Relaxed structures: PtCu6Zn

One point defect at a time was put into PtCu6Zn: Cu vacancy (site 1 of 2); Pt-on-Cu antisite (site 1 of 2); Zn vacancy. The perfect cell has 32 atoms. Its lattice was held, and the atoms relaxed.

PtCu6Zn (P4/mmm), relaxed in r2SCAN+SOC:
{"group": "P4/mmm", "cell": {"a": 5.169, "c": 3.654}, "sites": [["Cu", "2f", 0, 0.5, 0], ["Cu", "4k", 0.2542, 0.2542, 0.5], ["Pt", "1a", 0, 0, 0], ["Zn", "1c", 0.5, 0.5, 0]]}

A neutral Cu vacancy (site 1 of 2) in PtCu6Zn (P4/mmm), 32-atom cell, relaxed in r2SCAN:
{"group": "Immm", "cell": {"a": 7.307, "b": 10.344, "c": 10.344}, "sites": [["Cu", "2a", 0, 0, 0], ["Cu", "2b", 0, 0.5, 0.5], ["Cu", "2c", 0, 0, 0.5], ["Cu", "8l", 0, 0.2513, 0.2493], ["Cu", "16o", 0.2487, 0.3777, 0.1257], ["Cu", "16o", 0.2498, 0.3772, 0.3721], ["Pt", "4g", 0, 0.2522, 0], ["Pt", "4h", 0, 0.2498, 0.5], ["Zn", "4i", 0, 0, 0.2512], ["Zn", "4j", 0, 0.5, 0.2441]]}

A neutral Cu vacancy (site 1 of 2) in PtCu6Zn (P4/mmm), 32-atom cell, relaxed in PBEsol:
{"group": "Immm", "cell": {"a": 7.273, "b": 10.302, "c": 10.302}, "sites": [["Cu", "2a", 0, 0, 0], ["Cu", "2b", 0, 0.5, 0.5], ["Cu", "2c", 0, 0, 0.5], ["Cu", "8l", 0, 0.2512, 0.2493], ["Cu", "16o", 0.2488, 0.3776, 0.1255], ["Cu", "16o", 0.2498, 0.3771, 0.3722], ["Pt", "4g", 0, 0.2522, 0], ["Pt", "4h", 0, 0.2499, 0.5], ["Zn", "4i", 0, 0, 0.2511], ["Zn", "4j", 0, 0.5, 0.2436]]}

A neutral Cu vacancy (site 1 of 2) in PtCu6Zn (P4/mmm), 32-atom cell, relaxed in r2SCAN+SOC:
{"group": "Immm", "cell": {"a": 7.308, "b": 10.338, "c": 10.338}, "sites": [["Cu", "2a", 0, 0, 0], ["Cu", "2b", 0, 0.5, 0.5], ["Cu", "2c", 0, 0, 0.5], ["Cu", "8l", 0, 0.2513, 0.2492], ["Cu", "16o", 0.2487, 0.3776, 0.1256], ["Cu", "16o", 0.2498, 0.3772, 0.3721], ["Pt", "4g", 0, 0.2521, 0], ["Pt", "4h", 0, 0.2498, 0.5], ["Zn", "4i", 0, 0, 0.2512], ["Zn", "4j", 0, 0.5, 0.2439]]}

A neutral Pt-on-Cu antisite (site 1 of 2) in PtCu6Zn (P4/mmm), 32-atom cell, relaxed in r2SCAN:
{"group": "Immm", "cell": {"a": 7.307, "b": 10.344, "c": 10.344}, "sites": [["Cu", "2a", 0, 0, 0], ["Cu", "2b", 0, 0.5, 0.5], ["Cu", "2c", 0, 0, 0.5], ["Cu", "8l", 0, 0.2494, 0.25], ["Cu", "16o", 0.2476, 0.1247, 0.3708], ["Cu", "16o", 0.249, 0.3775, 0.3731], ["Pt", "2d", 0, 0.5, 0], ["Pt", "4g", 0, 0.2437, 0], ["Pt", "4h", 0, 0.25, 0.5], ["Zn", "4i", 0, 0, 0.2484], ["Zn", "4j", 0, 0.5, 0.2527]]}

A neutral Pt-on-Cu antisite (site 1 of 2) in PtCu6Zn (P4/mmm), 32-atom cell, relaxed in PBEsol:
{"group": "Immm", "cell": {"a": 7.273, "b": 10.302, "c": 10.302}, "sites": [["Cu", "2a", 0, 0, 0], ["Cu", "2b", 0, 0.5, 0.5], ["Cu", "2c", 0, 0, 0.5], ["Cu", "8l", 0, 0.2495, 0.25], ["Cu", "16o", 0.2477, 0.1248, 0.371], ["Cu", "16o", 0.2491, 0.3773, 0.3733], ["Pt", "2d", 0, 0.5, 0], ["Pt", "4g", 0, 0.2441, 0], ["Pt", "4h", 0, 0.2501, 0.5], ["Zn", "4i", 0, 0, 0.2484], ["Zn", "4j", 0, 0.5, 0.2528]]}

A neutral Pt-on-Cu antisite (site 1 of 2) in PtCu6Zn (P4/mmm), 32-atom cell, relaxed in r2SCAN+SOC:
{"group": "Immm", "cell": {"a": 7.308, "b": 10.338, "c": 10.338}, "sites": [["Cu", "2a", 0, 0, 0], ["Cu", "2b", 0, 0.5, 0.5], ["Cu", "2c", 0, 0, 0.5], ["Cu", "8l", 0, 0.2493, 0.2501], ["Cu", "16o", 0.2476, 0.1247, 0.3709], ["Cu", "16o", 0.249, 0.3774, 0.3732], ["Pt", "2d", 0, 0.5, 0], ["Pt", "4g", 0, 0.244, 0], ["Pt", "4h", 0, 0.2501, 0.5], ["Zn", "4i", 0, 0, 0.2484], ["Zn", "4j", 0, 0.5, 0.2528]]}

A neutral Zn vacancy in PtCu6Zn (P4/mmm), 32-atom cell, relaxed in r2SCAN:
{"group": "I4/mmm", "cell": {"a": 10.344, "c": 7.307}, "sites": [["Cu", "8i", 0, 0.2486, 0], ["Cu", "8j", 0, 0.2468, 0.5], ["Cu", "16k", 0.1232, 0.3768, 0.25], ["Cu", "16m", 0.1213, 0.1213, 0.2529], ["Pt", "8h", 0.249, 0.249, 0.5], ["Zn", "2a", 0, 0, 0], ["Zn", "4c", 0, 0.5, 0]]}

A neutral Zn vacancy in PtCu6Zn (P4/mmm), 32-atom cell, relaxed in PBEsol:
{"group": "I4/mmm", "cell": {"a": 10.302, "c": 7.273}, "sites": [["Cu", "8i", 0, 0.2486, 0], ["Cu", "8j", 0, 0.2465, 0.5], ["Cu", "16k", 0.1233, 0.3767, 0.25], ["Cu", "16m", 0.1214, 0.1214, 0.2531], ["Pt", "8h", 0.2493, 0.2493, 0.5], ["Zn", "2a", 0, 0, 0], ["Zn", "4c", 0, 0.5, 0]]}

A neutral Zn vacancy in PtCu6Zn (P4/mmm), 32-atom cell, relaxed in r2SCAN+SOC:
{"group": "I4/mmm", "cell": {"a": 10.338, "c": 7.308}, "sites": [["Cu", "8i", 0, 0.2486, 0], ["Cu", "8j", 0, 0.2466, 0.5], ["Cu", "16k", 0.1232, 0.3768, 0.25], ["Cu", "16m", 0.1214, 0.1214, 0.2529], ["Pt", "8h", 0.249, 0.249, 0.5], ["Zn", "2a", 0, 0, 0], ["Zn", "4c", 0, 0.5, 0]]}
